Relaxed structures: Ga3Al2NP4

Films of Ga3Al2NP4 with (010) faces were cut to different thicknesses. Each has the bulk's composition, and bare surfaces. Indices refer to the conventional cell of the ordered crystal (Cm). The in-plane lattice was held at the bulk's, and all atoms relaxed.

The (010) surface of Ga3Al2NP4 (Cm), 3.7 Å film, relaxed in HSE06:
20
Lattice="11.0739 -0.0138 0 -2.4474 8.8126 0 0 0 14.8646" pbc="T T F"
P 2.526 3.006 6.01
P 4.073 6.596 5.959
P 7.794 1.405 6.344
P -1.268 8.116 6.333
Ga 2.857 0.844 6.801
Al 4.09 4.479 6.919
Ga 5.496 8.024 7.11
Ga 2.326 7.306 7.275
N 4.54 0.35 7.385
Al 5.773 1.672 7.4
N 8.853 4.75 7.48
Al -0.988 6.085 7.465
Ga 9.087 2.893 7.59
Ga 1.183 3.625 7.754
Al 10.851 0.066 7.946
Ga 7.17 5.243 8.064
P 5.493 3.703 8.532
P 1.033 5.818 8.521
P -0.24 2.197 8.906
P 6.839 7.405 8.854

The (010) surface of Ga3Al2NP4 (Cm), 3.7 Å film, relaxed in PBEsol:
20
Lattice="11.0366 0.0015 0 -2.427 8.786 0 0 0 14.8646" pbc="T T F"
P 2.545 3 5.999
P 4.076 6.584 5.979
P 7.769 1.404 6.336
P -1.242 8.093 6.273
Ga 2.836 0.845 6.816
Al 4.075 4.476 6.977
Ga 5.482 8.013 7.145
Ga 2.327 7.284 7.289
N 4.516 0.355 7.422
Al 5.752 1.687 7.416
N 8.821 4.749 7.443
Al -0.98 6.079 7.449
Ga 9.058 2.892 7.576
Ga 1.177 3.62 7.719
Al 10.807 0.084 7.888
Ga 7.141 5.239 8.048
P 1.037 5.796 8.529
P 5.49 3.701 8.592
P -0.228 2.191 8.886
P 6.85 7.394 8.866

The (010) surface of Ga3Al2NP4 (Cm), 3.7 Å film, relaxed in r2SCAN:
20
Lattice="11.0609 0.0035 0 -2.4308 8.8035 0 0 0 14.8646" pbc="T T F"
P 2.531 3.005 6.021
P 4.078 6.601 5.972
P 7.783 1.416 6.348
P -1.247 8.114 6.321
Ga 2.852 0.845 6.807
Al 4.092 4.482 6.93
Ga 5.5 8.031 7.112
Ga 2.336 7.303 7.284
N 4.534 0.357 7.403
Al 5.768 1.681 7.415
Al -0.978 6.081 7.45
N 8.849 4.76 7.461
Ga 9.081 2.903 7.58
Ga 1.185 3.627 7.752
Al 10.838 0.081 7.934
Ga 7.168 5.248 8.057
P 5.499 3.714 8.544
P 1.037 5.816 8.517
P 6.846 7.408 8.844
P -0.237 2.197 8.893

The (010) surface of Ga3Al2NP4 (Cm), 5.6 Å film, relaxed in HSE06:
30
Lattice="11.0739 -0.0138 0 -2.4474 8.8126 0 0 0 16.7293" pbc="T T F"
P 2.571 2.909 6.219
P 3.566 6.745 6.217
P 7.23 1.451 6.26
P -1.104 8.259 6.26
Ga 5.361 8.084 6.741
Ga 8.945 2.921 6.833
Al 4.094 4.547 6.756
N 8.811 4.782 6.801
Al -0.933 6.009 6.824
Ga 3.173 0.759 6.892
N 4.452 0.395 8.365
Al 6.004 1.558 8.365
P -0.467 2.174 8.365
Ga 1.554 3.388 8.365
P 5.668 3.919 8.365
Ga 7.685 5.174 8.365
P 0.809 5.648 8.365
Ga 2.567 7.252 8.365
P 6.949 7.43 8.365
Al -2.163 8.734 8.365
Ga 3.173 0.759 9.837
Ga 8.945 2.921 9.896
N 8.811 4.782 9.928
Al -0.933 6.009 9.905
Al 4.094 4.547 9.973
Ga 5.361 8.084 9.989
P 7.23 1.451 10.469
P 2.571 2.909 10.511
P 3.566 6.745 10.512
P -1.104 8.259 10.469

The (010) surface of Ga3Al2NP4 (Cm), 5.6 Å film, relaxed in PBEsol:
30
Lattice="11.0366 0.0015 0 -2.427 8.786 0 0 0 16.7293" pbc="T T F"
P 2.551 2.897 6.208
P 3.545 6.749 6.21
P -1.088 8.243 6.243
P 7.202 1.46 6.251
Ga 8.913 2.92 6.849
Al 4.07 4.546 6.767
N 8.774 4.783 6.787
Al -0.916 5.994 6.833
Ga 5.347 8.071 6.756
Ga 3.167 0.758 6.894
N 4.444 0.396 8.365
Al 6 1.555 8.365
P -0.448 2.167 8.365
Ga 1.581 3.368 8.365
P 5.659 3.914 8.365
Ga 7.665 5.171 8.365
P 0.84 5.627 8.365
Ga 2.587 7.236 8.365
P 6.945 7.423 8.365
Al -2.114 8.702 8.365
Ga 3.167 0.758 9.836
Ga 8.913 2.92 9.88
N 8.774 4.783 9.942
Al -0.916 5.994 9.896
Al 4.07 4.546 9.962
Ga 5.347 8.071 9.974
P 7.202 1.46 10.478
P 2.551 2.897 10.521
P 3.545 6.749 10.519
P -1.088 8.243 10.486

The (010) surface of Ga3Al2NP4 (Cm), 5.6 Å film, relaxed in r2SCAN:
30
Lattice="11.0609 0.0035 0 -2.4308 8.8035 0 0 0 16.7293" pbc="T T F"
P 2.572 2.912 6.221
P 3.571 6.753 6.219
P 7.231 1.463 6.261
P -1.087 8.251 6.259
Al 4.098 4.551 6.749
Ga 5.364 8.089 6.741
Ga 8.94 2.932 6.838
N 8.803 4.793 6.799
Al -0.92 6 6.817
Ga 3.167 0.762 6.888
N 4.449 0.402 8.365
Al 6 1.568 8.365
P -0.456 2.173 8.365
Ga 1.561 3.389 8.365
P 5.667 3.929 8.365
Ga 7.677 5.183 8.365
P 0.817 5.644 8.365
Ga 2.574 7.247 8.365
P 6.948 7.436 8.365
Al -2.147 8.722 8.365
Ga 3.167 0.762 9.841
Ga 8.94 2.932 9.891
N 8.803 4.793 9.93
Al -0.92 6 9.912
Al 4.098 4.551 9.98
Ga 5.364 8.089 9.988
P 7.231 1.463 10.469
P 2.572 2.912 10.508
P 3.571 6.753 10.51
P -1.087 8.251 10.471

The (010) surface of Ga3Al2NP4 (Cm), 7.5 Å film, relaxed in HSE06:
40
Lattice="11.0739 -0.0138 0 -2.4474 8.8126 0 0 0 18.5939" pbc="T T F"
P 7.234 1.408 6.197
P 2.618 2.939 6.223
P 3.543 6.715 6.225
P -1.102 8.288 6.177
Ga 5.326 8.051 6.806
Ga 8.865 2.918 6.904
Al 4.102 4.563 6.902
N 8.796 4.783 6.946
Al -1.013 6.08 6.927
Ga 3.1 0.788 7.01
Al -2.287 8.804 8.147
Al 5.981 1.521 8.234
Ga 1.434 3.502 8.194
P -0.529 2.236 8.342
Ga 2.496 7.264 8.296
N 4.423 0.401 8.385
Ga 7.681 5.152 8.449
P 0.688 5.717 8.443
P 6.928 7.399 8.366
P 5.683 3.88 8.454
Ga 3.368 0.752 10.145
P -1.077 8.294 10.14
P 7.449 1.304 10.151
P 2.615 3 10.228
N 8.736 4.801 10.209
Ga 9.257 2.851 10.298
P 3.785 6.635 10.252
Al 4.474 4.391 10.447
Al -0.78 5.934 10.36
Ga 5.747 7.902 10.4
N 4.483 0.384 11.648
Ga 7.413 5.187 11.584
Al 10.863 0.15 11.692
Al 5.747 1.667 11.667
Ga 2.104 7.331 11.69
Ga 1.013 3.651 11.788
P 10.303 2.301 12.369
P 5.659 3.874 12.417
P 0.473 5.821 12.397
P 6.931 7.338 12.371

The (010) surface of Ga3Al2NP4 (Cm), 7.5 Å film, relaxed in PBEsol:
40
Lattice="11.0366 0.0015 0 -2.427 8.786 0 0 0 18.5939" pbc="T T F"
P 7.206 1.412 6.191
P 2.61 2.928 6.215
P 3.517 6.715 6.232
P -1.083 8.274 6.151
Ga 5.307 8.037 6.828
Ga 8.83 2.917 6.917
Al 4.082 4.562 6.929
N 8.76 4.786 6.931
Al -1.001 6.072 6.935
Ga 3.087 0.785 7.019
Al -2.254 8.777 8.136
Al 5.97 1.515 8.237
Ga 1.449 3.492 8.19
P -0.513 2.234 8.339
Ga 2.504 7.246 8.314
N 4.407 0.401 8.397
Ga 7.66 5.15 8.449
P 0.707 5.7 8.447
P 6.918 7.39 8.371
P 5.68 3.872 8.465
Ga 3.356 0.756 10.145
P 7.439 1.308 10.147
P -1.052 8.265 10.129
P 2.613 2.996 10.223
N 8.712 4.795 10.197
Ga 9.236 2.854 10.28
P 3.792 6.628 10.255
Al -0.762 5.908 10.356
Ga 5.754 7.886 10.404
Al 4.478 4.385 10.458
Ga 7.392 5.179 11.575
Al 10.814 0.17 11.665
N 4.456 0.392 11.663
Al 5.731 1.68 11.659
Ga 2.098 7.31 11.676
Ga 1.002 3.643 11.766
P 10.249 2.322 12.362
P 5.648 3.882 12.443
P 0.474 5.805 12.403
P 6.915 7.322 12.379

The (010) surface of Ga3Al2NP4 (Cm), 7.5 Å film, relaxed in r2SCAN:
40
Lattice="11.0609 0.0035 0 -2.4308 8.8035 0 0 0 18.5939" pbc="T T F"
P 7.235 1.421 6.201
P 2.614 2.939 6.232
P 3.545 6.725 6.231
P -1.083 8.28 6.179
Ga 5.33 8.056 6.802
Ga 8.862 2.93 6.905
Al 4.103 4.567 6.891
N 8.788 4.795 6.939
Al -0.999 6.069 6.917
Ga 3.099 0.788 7.008
Al -2.27 8.794 8.148
Al 5.978 1.53 8.237
Ga 1.439 3.5 8.203
P -0.522 2.236 8.34
Ga 2.503 7.258 8.302
N 4.42 0.408 8.39
P 5.682 3.89 8.447
Ga 7.671 5.162 8.443
P 0.698 5.712 8.437
P 6.93 7.406 8.358
P -1.064 8.29 10.147
Ga 3.356 0.758 10.151
P 7.444 1.312 10.157
P 2.614 3.002 10.236
N 8.735 4.812 10.204
Ga 9.249 2.858 10.292
P 3.793 6.64 10.254
Al 4.476 4.394 10.446
Al -0.767 5.93 10.357
Ga 5.754 7.904 10.391
Ga 7.414 5.192 11.586
Al 10.848 0.167 11.703
N 4.473 0.392 11.655
Al 5.747 1.669 11.677
Ga 2.116 7.33 11.688
Ga 1.015 3.653 11.792
P 10.291 2.325 12.363
P 5.663 3.88 12.415
P 0.489 5.821 12.393
P 6.929 7.342 12.362
